Magnetic moments of Ag3CoO3 (P42/mnm)

The starting structure is that of Li3CuO3 (P42/mnm), with Cu replaced by Co, and Li replaced by Ag.

VASP relaxed the atoms and the lattice in PBE+U, with PBE PAW potentials (O, Co, Ag), a 520 eV cutoff, Gaussian smearing of 0.05 eV, U = 3.32 eV on Co d and 2×2×6 k-points along the computed cell's own vectors. r2SCAN was run once at that geometry, with no U, from the same starting spins. The spins are collinear and spin–orbit coupling is left out, so no moment has an orbital part. An atom's moment is the part within a sphere round it, so the atoms' moments needn't add up to the cell's. In a test, such moments on V to Ni lay typically 0.2 to 0.4 μB from measured ordered moments. In a test, a search of spin orders like the one below ended with antiparallel spins for three in four known antiferromagnets, and with parallel ones for seven in eight ferromagnets.

Computing times, on virtual CPUs of a shared Intel Xeon server
Method | k-points | Work | Runs | Total CPU time
PBE+U (VASP) | 2×2×6 | 1 cell of 28 atoms, relaxed | 22 | 49 h
r2SCAN (VASP) | 2×2×6 | 1 cell of 28 atoms, fixed geometry | 1 | 1.8 h
A total includes any relaxation, mostly from another method's geometry, and further runs for band edges, spin states, other properties or references, whose cells and meshes can differ.

In a metal, r2SCAN tends to overstate moments. The PBE+U formation energy is against the pure elements, each relaxed by the same method but with no U on Co. It includes the fitted corrections of Wang et al. (2021) that the Materials Project uses: −0.687 eV for each O and −1.638 eV for each Co. In a test on known compounds, such values lay typically 0.05 eV per atom from measured enthalpies, and over 0.18 in one case of ten. It doesn't show whether the crystal is stable against other compounds.

The crystal is tetragonal (P42/mnm). Its 28-atom cell in fractional coordinates:
a, b, c = 10.394, 10.394, 3.806 Å; α, β, γ = 90°, 90°, 90°
O 0.5822 0.4178 0
O 0.9178 0.9178 0.5
O 0.4178 0.5822 0
O 0.0822 0.0822 0.5
O 0.4051 0.2285 0
O 0.7285 0.0949 0.5
O 0.2715 0.9051 0.5
O 0.5949 0.7715 0
O 0.0949 0.7285 0.5
O 0.9051 0.2715 0.5
O 0.2285 0.4051 0
O 0.7715 0.5949 0
Co 0.5957 0.5957 0
Co 0.0957 0.9043 0.5
Co 0.9043 0.0957 0.5
Co 0.4043 0.4043 0
Ag 0.326 0.674 0.5
Ag 0.826 0.826 0
Ag 0.674 0.326 0.5
Ag 0.174 0.174 0
Ag 0.1223 0.5952 0
Ag 0.0952 0.3777 0.5
Ag 0.9048 0.6223 0.5
Ag 0.8777 0.4048 0
Ag 0.3777 0.0952 0.5
Ag 0.6223 0.9048 0.5
Ag 0.5952 0.1223 0
Ag 0.4048 0.8777 0

Spin moments in μB, in the same order of atoms:
PBE+U: 0.00 0.00 0.00 0.00 −0.03 −0.04 0.04 0.03 0.03 −0.03 −0.04 0.04 1.89 1.89 −1.89 −1.89 0.00 0.00 0.00 0.00 0.00 −0.01 0.01 0.00 0.00 0.00 −0.01 0.01
r2SCAN: 0.00 0.00 0.00 0.00 −0.07 −0.08 0.08 0.07 0.07 −0.07 −0.08 0.08 1.79 1.79 −1.79 −1.79 0.00 0.00 0.00 0.00 0.01 −0.02 0.02 −0.01 −0.01 0.01 −0.02 0.02

Net spin moment of the 28-atom cell: PBE+U gives 0.00 μB, r2SCAN gives 0.00 μB
Formation energy: PBE+U gives −0.560 eV/atom
Volume: PBE+U gives 14.69 Å³ per atom

In PBE+U the state given has antiparallel spins that cancel, and no gap or one of under 0.1 eV. Its spins started with sizes of 4 μB on Co. The crystal was first relaxed from a start with parallel spins, and two other patterns of signs were then tried at that geometry. The lower lay 120 meV per atom of Co below the first state, so it was relaxed in its turn and is the one given. The first had parallel spins, with a net moment of 8.08 μB for this cell. An order that wasn't tried may lie lower. The relaxation kept the symmetry of the atoms and their starting spins. Any distortions of under 0.02 Å were then averaged out.